Relaxed structures: AsGaSe2Te

In AsGaSe2Te, every As atom was replaced by Sc or Bi. Each began in the structure of AsGaSe2Te, and the atoms and the lattice relaxed within its symmetry.

AsGaSe2Te (R3m), unstable to distortion according to a learned potential, relaxed in PBEsol+D3(BJ) (GPAW):
{"group": "R3m", "cell": {"a": 3.796, "c": 26.53}, "sites": [["As", "3a", 0, 0, 0.609], ["Ga", "3a", 0, 0, 0.4002], ["Se", "3a", 0, 0, 0.0067], ["Se", "3a", 0, 0, 0.222], ["Te", "3a", 0, 0, 0.7912]]}

AsGaSe2Te (R3m), unstable to distortion according to a learned potential, relaxed in r2SCAN+rVV10 (VASP):
{"group": "R3m", "cell": {"a": 3.87, "c": 28.268}, "sites": [["As", "3a", 0, 0, 0.6116], ["Ga", "3a", 0, 0, 0.3989], ["Se", "3a", 0, 0, 0.0063], ["Se", "3a", 0, 0, 0.2288], ["Te", "3a", 0, 0, 0.7835]]}

AsGaSe2Te (R3m), unstable to distortion according to a learned potential, relaxed in optB88-vdW (CP2K):
{"group": "R3m", "cell": {"a": 3.944, "c": 28.479}, "sites": [["As", "3a", 0, 0, 0.6106], ["Ga", "3a", 0, 0, 0.3996], ["Se", "3a", 0, 0, 0.0063], ["Se", "3a", 0, 0, 0.2271], ["Te", "3a", 0, 0, 0.7855]]}

ScGaSe2Te (R3m), unstable to distortion according to a learned potential, relaxed in PBE+D3(BJ) (VASP):
{"group": "R3m", "cell": {"a": 3.885, "c": 27.808}, "sites": [["Ga", "3a", 0, 0, 0.5971], ["Sc", "3a", 0, 0, 0.3911], ["Se", "3a", 0, 0, 0.7736], ["Se", "3a", 0, 0, 0.996], ["Te", "3a", 0, 0, 0.213]]}

ScGaSe2Te (R3m), unstable to distortion according to a learned potential, relaxed in r2SCAN+rVV10 (VASP):
{"group": "R3m", "cell": {"a": 3.907, "c": 28.431}, "sites": [["Ga", "3a", 0, 0, 0.5981], ["Sc", "3a", 0, 0, 0.3902], ["Se", "3a", 0, 0, 0.7707], ["Se", "3a", 0, 0, 0.9957], ["Te", "3a", 0, 0, 0.2162]]}

ScGaSe2Te (R3m), unstable to distortion according to a learned potential, relaxed in optB88-vdW (CP2K):
{"group": "R3m", "cell": {"a": 3.958, "c": 28.538}, "sites": [["Ga", "3a", 0, 0, 0.4025], ["Sc", "3a", 0, 0, 0.6094], ["Se", "3a", 0, 0, 0.0027], ["Se", "3a", 0, 0, 0.2289], ["Te", "3a", 0, 0, 0.7856]]}

BiGaSe2Te (R3m), unstable to distortion according to a learned potential, relaxed in PBEsol+D3(BJ) (GPAW):
{"group": "R3m", "cell": {"a": 3.98, "c": 27.277}, "sites": [["Bi", "3a", 0, 0, 0.3918], ["Ga", "3a", 0, 0, 0.5955], ["Se", "3a", 0, 0, 0.7851], ["Se", "3a", 0, 0, 0.9872], ["Te", "3a", 0, 0, 0.2113]]}

BiGaSe2Te (R3m), unstable to distortion according to a learned potential, relaxed in optB88-vdW (CP2K):
{"group": "R3m", "cell": {"a": 4.138, "c": 29.102}, "sites": [["Bi", "3a", 0, 0, 0.3903], ["Ga", "3a", 0, 0, 0.5967], ["Se", "3a", 0, 0, 0.7798], ["Se", "3a", 0, 0, 0.9884], ["Te", "3a", 0, 0, 0.2156]]}

ScGaSe2Te (R3m), held on the lattice of AsGaSe2Te, relaxed in PBE+D3(BJ) (VASP):
{"group": "R3m", "cell": {"a": 3.857, "c": 27.402}, "sites": [["Ga", "3a", 0, 0, 0.4034], ["Sc", "3a", 0, 0, 0.6084], ["Se", "3a", 0, 0, 0.004], ["Se", "3a", 0, 0, 0.2249], ["Te", "3a", 0, 0, 0.7884]]}

ScGaSe2Te (R3m), held on the lattice of AsGaSe2Te, relaxed in optB88-vdW (CP2K):
{"group": "R3m", "cell": {"a": 3.944, "c": 28.488}, "sites": [["Ga", "3a", 0, 0, 0.4025], ["Sc", "3a", 0, 0, 0.6093], ["Se", "3a", 0, 0, 0.0028], ["Se", "3a", 0, 0, 0.2285], ["Te", "3a", 0, 0, 0.7859]]}
